Relaxed structures: PtAuAg2

Films of PtAuAg2 with (11-20) faces were cut to different thicknesses. Each has the bulk's composition, and bare surfaces. The in-plane lattice was held at the bulk's, and all atoms relaxed.

The (11-20) surface of PtAuAg2 (R-3m), 4.2 Å film, relaxed in r2SCAN (VASP):
12
Lattice="9.7156 0.006 0 -0.8311 4.8422 0 0 0 15.8091" pbc="T T F"
Au 4.858 0.003 6.483
Ag 2.185 1.248 6.48
Ag 6.7 3.6 6.48
Pt -0.416 2.421 6.658
Pt 0 0 7.905
Ag 7.073 1.153 7.905
Au 4.442 2.424 7.905
Ag 1.811 3.695 7.905
Pt -0.416 2.421 9.151
Au 4.858 0.003 9.326
Ag 2.185 1.248 9.329
Ag 6.7 3.6 9.329

The (11-20) surface of PtAuAg2 (R-3m), 4.2 Å film, relaxed in PBEsol (VASP):
12
Lattice="9.587 -0.0001 0 -0.8231 4.7955 0 0 0 15.8091" pbc="T T F"
Au 4.793 0 6.505
Ag 2.155 1.236 6.498
Ag 6.609 3.56 6.498
Pt -0.412 2.398 6.653
Pt 0 0 7.905
Ag 6.987 1.14 7.905
Au 4.382 2.398 7.905
Ag 1.777 3.655 7.905
Pt -0.412 2.398 9.156
Au 4.793 0 9.304
Ag 2.155 1.236 9.311
Ag 6.609 3.56 9.311

The (11-20) surface of PtAuAg2 (R-3m), 5.6 Å film, relaxed in r2SCAN (VASP):
16
Lattice="9.7156 0.006 0 -0.8311 4.8422 0 0 0 17.2137" pbc="T T F"
Ag 2.162 1.26 6.454
Ag 6.723 3.588 6.454
Au 4.858 0.003 6.581
Pt -0.416 2.421 6.801
Pt 0 0 7.723
Au 4.442 2.424 7.712
Ag 7.095 1.141 7.854
Ag 1.789 3.707 7.854
Ag 2.205 1.286 9.36
Ag 6.68 3.562 9.36
Au 4.858 0.003 9.502
Pt -0.416 2.421 9.491
Pt 0 0 10.412
Au 4.442 2.424 10.633
Ag 7.139 1.167 10.76
Ag 1.746 3.682 10.76

The (11-20) surface of PtAuAg2 (R-3m), 5.6 Å film, relaxed in PBEsol (VASP):
16
Lattice="9.587 -0.0001 0 -0.8231 4.7955 0 0 0 17.2137" pbc="T T F"
Ag 2.118 1.202 6.498
Ag 6.646 3.594 6.498
Au 4.793 0 6.611
Pt -0.412 2.398 6.709
Au 4.382 2.398 7.748
Ag 7.003 1.17 7.847
Ag 1.761 3.626 7.847
Pt 0 0 7.855
Ag 2.173 1.228 9.367
Pt -0.412 2.398 9.359
Ag 6.591 3.567 9.367
Au 4.793 0 9.466
Pt 0 0 10.505
Au 4.382 2.398 10.603
Ag 7.058 1.196 10.716
Ag 1.706 3.599 10.716

The (11-20) surface of PtAuAg2 (R-3m), 7.0 Å film, relaxed in r2SCAN (VASP):
20
Lattice="9.7156 0.006 0 -0.8311 4.8422 0 0 0 18.6183" pbc="T T F"
Ag 2.138 1.217 6.443
Ag 6.746 3.631 6.443
Au 4.858 0.003 6.47
Pt -0.416 2.421 6.753
Ag 7.078 1.166 7.814
Au 4.442 2.424 7.753
Ag 1.807 3.682 7.814
Pt 0 0 7.891
Au 4.858 0.003 9.309
Ag 2.205 1.256 9.309
Pt -0.416 2.421 9.309
Ag 6.68 3.592 9.309
Pt 0 0 10.728
Ag 7.078 1.166 10.804
Ag 1.807 3.682 10.804
Au 4.442 2.424 10.866
Pt -0.416 2.421 11.865
Au 4.858 0.003 12.148
Ag 2.138 1.217 12.175
Ag 6.746 3.631 12.175

The (11-20) surface of PtAuAg2 (R-3m), 7.0 Å film, relaxed in PBEsol (VASP):
20
Lattice="9.587 -0.0001 0 -0.8231 4.7955 0 0 0 18.6183" pbc="T T F"
Au 4.793 0 6.503
Ag 2.122 1.208 6.482
Ag 6.642 3.588 6.482
Pt -0.412 2.398 6.759
Ag 6.984 1.153 7.837
Au 4.382 2.398 7.787
Ag 1.779 3.643 7.837
Pt 0 0 7.903
Au 4.793 0 9.309
Ag 2.176 1.24 9.309
Pt -0.412 2.398 9.309
Ag 6.588 3.555 9.309
Pt 0 0 10.716
Ag 6.984 1.153 10.782
Au 4.382 2.398 10.831
Ag 1.779 3.643 10.782
Pt -0.412 2.398 11.86
Au 4.793 0 12.115
Ag 2.122 1.208 12.136
Ag 6.642 3.588 12.136

The (11-20) surface of PtAuAg2 (R-3m), 8.4 Å film, relaxed in r2SCAN (VASP):
24
Lattice="9.7156 0.006 0 -0.8311 4.8422 0 0 0 20.0228" pbc="T T F"
Ag 2.12 1.213 6.436
Ag 6.764 3.636 6.436
Au 4.858 0.003 6.508
Pt -0.416 2.421 6.774
Au 4.442 2.424 7.734
Ag 7.082 1.169 7.791
Ag 1.802 3.679 7.791
Pt 0 0 7.942
Au 4.858 0.003 9.334
Ag 2.205 1.256 9.289
Ag 6.68 3.592 9.289
Pt -0.416 2.421 9.366
Pt 0 0 10.657
Ag 7.095 1.171 10.733
Au 4.442 2.424 10.689
Ag 1.789 3.677 10.733
Pt -0.416 2.421 12.08
Ag 2.218 1.258 12.232
Ag 6.667 3.59 12.232
Au 4.858 0.003 12.288
Pt 0 0 13.249
Au 4.442 2.424 13.515
Ag 7.18 1.214 13.587
Ag 1.704 3.634 13.587

The (11-20) surface of PtAuAg2 (R-3m), 8.4 Å film, relaxed in PBEsol (VASP):
24
Lattice="9.587 -0.0001 0 -0.8231 4.7955 0 0 0 20.0228" pbc="T T F"
Au 4.793 0 6.54
Ag 2.1 1.198 6.478
Ag 6.664 3.598 6.478
Pt -0.412 2.398 6.774
Ag 6.99 1.159 7.819
Au 4.382 2.398 7.774
Ag 1.774 3.637 7.819
Pt 0 0 7.957
Au 4.793 0 9.335
Ag 2.176 1.238 9.3
Ag 6.588 3.558 9.3
Pt -0.412 2.398 9.362
Pt 0 0 10.66
Ag 7 1.16 10.723
Au 4.382 2.398 10.688
Ag 1.764 3.635 10.723
Pt -0.412 2.398 12.065
Au 4.793 0 12.249
Ag 2.185 1.239 12.204
Ag 6.578 3.556 12.204
Pt 0 0 13.249
Ag 7.075 1.2 13.545
Au 4.382 2.398 13.483
Ag 1.688 3.595 13.545
